Relaxed structures: Mg3Sn

The outermost plane of Mg on both faces of a (0001) film of Mg3Sn was replaced by Zn, Cd or In. The film has 16 atoms in its cell. They relaxed, at the in-plane lattice that an earlier step gave it.

A (0001) film of Mg3Sn, about 10 Å thick, relaxed in LDA (VASP):
16
Lattice="6.1961 0 0 -3.0981 5.366 0 0 0 20.6934" pbc="T T F"
Mg 0 1.81 6.484
Mg -1.531 4.461 6.484
Mg 1.531 4.461 6.484
Sn 3.098 1.789 6.607
Mg 1.541 0.889 9.066
Mg 4.656 0.889 9.066
Sn 0 3.577 9.11
Mg 3.098 3.587 9.066
Mg 0 1.779 11.628
Sn 3.098 1.789 11.583
Mg -1.558 4.477 11.628
Mg 1.558 4.477 11.628
Sn 0 3.577 14.086
Mg 1.567 0.905 14.209
Mg 4.629 0.905 14.209
Mg 3.098 3.556 14.209

A (0001) film of Mg3Sn, about 10 Å thick, with Zn for the outermost Mg, relaxed in LDA (VASP):
16
Lattice="6.1961 0 0 -3.0981 5.366 0 0 0 20.7336" pbc="T T F"
Sn 3.098 1.789 6.503
Zn 0 2.047 6.82
Zn -1.325 4.342 6.82
Zn 1.325 4.342 6.82
Mg 1.524 0.88 8.944
Mg 4.672 0.88 8.944
Mg 3.098 3.606 8.944
Sn 0 3.577 9.372
Sn 3.098 1.789 11.362
Mg 0 1.76 11.79
Mg -1.574 4.486 11.79
Mg 1.574 4.486 11.79
Zn 1.773 1.024 13.914
Zn 4.423 1.024 13.914
Zn 3.098 3.319 13.914
Sn 0 3.577 14.23

A (0001) film of Mg3Sn, about 10 Å thick, with Cd for the outermost Mg, relaxed in LDA (VASP):
16
Lattice="6.1961 0 0 -3.0981 5.366 0 0 0 20.7336" pbc="T T F"
Cd 0 1.807 6.506
Sn 3.098 1.789 6.548
Cd -1.533 4.462 6.506
Cd 1.533 4.462 6.506
Mg 1.54 0.889 9.034
Mg 4.656 0.889 9.034
Mg 3.098 3.588 9.034
Sn 0 3.577 9.219
Sn 3.098 1.789 11.515
Mg 0 1.778 11.7
Mg -1.558 4.477 11.7
Mg 1.558 4.477 11.7
Cd 1.565 0.904 14.228
Cd 4.631 0.904 14.228
Sn 0 3.577 14.185
Cd 3.098 3.559 14.228

A (0001) film of Mg3Sn, about 10 Å thick, with In for the outermost Mg, relaxed in LDA (VASP):
16
Lattice="6.1961 0 0 -3.0981 5.366 0 0 0 20.7336" pbc="T T F"
In 0 1.789 6.418
Sn 3.098 1.789 6.359
In -1.549 4.472 6.418
In 1.549 4.472 6.418
Mg 1.538 0.888 9.007
Mg 4.658 0.888 9.007
Mg 3.098 3.59 9.007
Sn 0 3.577 9.329
Sn 3.098 1.789 11.404
Mg 0 1.776 11.727
Mg -1.56 4.478 11.727
Mg 1.56 4.478 11.727
In 1.549 0.894 14.316
In 4.647 0.894 14.316
In 3.098 3.577 14.316
Sn 0 3.577 14.375
